Sr4Co6MoO16 (Fmm2)

The starting structure is that of Sr4Al6WO16 (I-43m), with Al replaced by Co, and W replaced by Mo.

VASP relaxed the atoms and the lattice in PBE+U, with PBE PAW potentials (O, Co, Sr_sv, Mo_pv), a 520 eV cutoff, Gaussian smearing of 0.05 eV, U = 3.32 eV on Co d, U = 4.38 eV on Mo d and 3×3×3 k-points along the computed cell's own vectors. The spins are collinear and spin–orbit coupling is left out, so no moment has an orbital part. An atom's moment is the part within a sphere round it, so the atoms' moments needn't add up to the cell's. In a test, such moments on V to Ni lay typically 0.2 to 0.4 μB from measured ordered moments. In a test, a search of spin orders like the one below ended with antiparallel spins for three in four known antiferromagnets, and with parallel ones for seven in eight ferromagnets.

Computing times, on virtual CPUs of a shared server
Method | k-points | Work | Runs | Total CPU time
PBE+U (VASP) | 3×3×3 | 1 cell of 27 atoms, relaxed | 26 | 22 h
A total includes any relaxation, mostly from another method's geometry, and further runs for band edges, spin states, other properties or references, whose cells and meshes can differ.

A machine-learned potential finds that the relaxed structure, once disturbed, distorts and gains about 8 meV per atom or more. The PBE+U formation energy is against the pure elements, each relaxed by the same method but with no U on Co or Mo. It includes the fitted corrections of Wang et al. (2021) that the Materials Project uses: −0.687 eV for each O, −1.638 eV for each Co and −3.202 eV for each Mo. In a test on known compounds, such values lay typically 0.05 eV per atom from measured enthalpies, and over 0.18 in one case of ten. It doesn't show whether the crystal is stable against other compounds.

The crystal is orthorhombic (Fmm2). Its 27-atom cell in POSCAR format:
Sr4Co6MoO16
1.0
-4.8859 4.8859 4.8968
4.8859 -4.8859 4.8968
4.8819 4.8819 -4.8968
O Co Sr Mo
16 6 4 1
Direct
0.0017 0.6676 0.3235
0.6503 0.3311 0.3291
0.002 0.3212 0.6709
0.6796 0.6796 0.3446
0.6782 0.3441 0.6765
0.3212 0.002 0.6709
0.335 0.335 0.6554
0.6676 0.0017 0.3235
0.6681 0.3261 0
0.3311 0.6503 0.3291
0.3261 0.6681 0
0.788 0.788 0.7912
0.2045 0.9957 0
0.9957 0.2045 0
0.9968 0.9968 0.2088
0.3441 0.6782 0.6765
0.2526 0.5019 0.7501
0.7502 0.2502 0.5
0.5019 0.2526 0.7501
0.7519 0.5025 0.2499
0.2502 0.7502 0.5
0.5025 0.7519 0.2499
0.49 0.0038 0
0.0032 0.0032 0.496
0.5072 0.5072 0.504
0.0038 0.49 0
0.9963 0.9963 0

Spin moments in μB, in the same order of atoms:
PBE+U: −0.03 0.30 0.30 0.00 0.03 −0.30 0.00 0.03 0.00 −0.30 0.00 0.00 0.00 0.00 0.00 −0.03 2.89 2.95 −2.89 2.89 −2.95 −2.89 0.00 0.00 0.00 0.00 0.00

Net spin moment of the 27-atom cell: PBE+U gives 0.00 μB
Formation energy: PBE+U gives −2.055 eV/atom
Volume: PBE+U gives 17.30 Å³ per atom

In PBE+U the state given has antiparallel spins that cancel, and a gap at the computed k-points. Its spins started with sizes of 4 μB on Co. The crystal was first relaxed from a start with parallel spins, and two other patterns of signs were then tried at that geometry. The lower lay 214 meV per atom of Co below the first state, so it was relaxed in its turn and is the one given. The first had parallel spins, with a net moment of 23.02 μB for this cell. An order that wasn't tried may lie lower. The relaxation kept the symmetry of the atoms and their starting spins. Any distortions of under 0.02 Å were then averaged out. The crystal started in the space group I-43m and ended in Fmm2. That change may belong to this one state at 0 K, and need not be seen in a sample.